Computed properties of KNaTl2Cl8 (I-4)

KNaTl2Cl8 was modelled from KTlCl4 (I41/a) by replacing 50% of the K by Na in an ordered pattern.

Structure relaxed by PBEsol in the program VASP. Also run on that structure: the hybrid HSE06 (VASP). Relaxed separately: the machine-learned potential PET-OMAD-S and TM (VASP).

Computing times, on virtual CPUs of a shared Intel Xeon server
Method | k-points | One run
PBEsol (VASP) | 4×4×4 | not given
TM (VASP) | 4×4×4 | not given
r2SCAN (GPAW) | 4×4×4 | 8.2 min on 8 CPUs
PBEsol0 (VASP) | 2×2×2 | not given
HSE06 (VASP) | 2×2×2 | not given
PET-OMAD-S | n/a | under 1 s on 1 CPU
One run is the wall time to compute the 12-atom cell from scratch, at fixed geometry with those k-points, plus any analysis of its bands, orbitals and charges, which differs between methods.

Spin-orbit coupling is left out of the properties listed below, though the crystal holds Tl. TM is Tao and Mo's meta-GGA, which comes from an expansion of the density matrix. TM typically makes a semiconductor's gap 1.0 eV too narrow.

The crystal is tetragonal (I-4). Its primitive cell in POSCAR format:
KNaTl2Cl8
1.0
0 0 6.7276
0 -6.7276 0
7.452 3.3638 3.3638
Cl Na K Tl
8 1 1 2
Direct
0.59 0.9823 0.3325
0.1575 0.7626 0.1826
0.4199 0.1575 0.8174
0.3501 0.59 0.6675
0.0775 0.3501 0.3325
0.66 0.4199 0.1826
0.7626 0.66 0.8174
0.9823 0.0775 0.6675
0.75 0.75 0.5
0 0 0
0.25 0.25 0.5
0.5 0.5 0

K has 8 Cl at 3.09 to 3.22 Å; Na has 8 Cl at 2.96 to 3.12 Å; Tl has 4 Cl at 2.46 Å.

Property | PBEsol | HSE06 | PET-OMAD-S | TM
Band gap (eV) | 2.14 | 3.54 | n/a | 2.32
Formation energy (eV/atom) | −1.125 | n/a | −1.121 | −1.213
Volume per atom (Å³) | 28.11 | n/a | 28.18 | 27.47
Bulk modulus (GPa) | 15 | n/a | 14 | n/a
Harmonic-mean electron mass (m_e) | 0.524 | n/a | n/a | 0.542
Long-wavelength refractive index | 1.83 | n/a | n/a | n/a

In PBEsol the gap is direct; the valence edge is mainly Cl p; the conduction edge is mainly Cl p and Tl s.

At 0 K, PBEsol finds no imaginary vibration at the zone centre. Its PBEsol energy of mixing from KTlCl4 and NaTlCl4 in the I41/a structure is +5 meV/atom.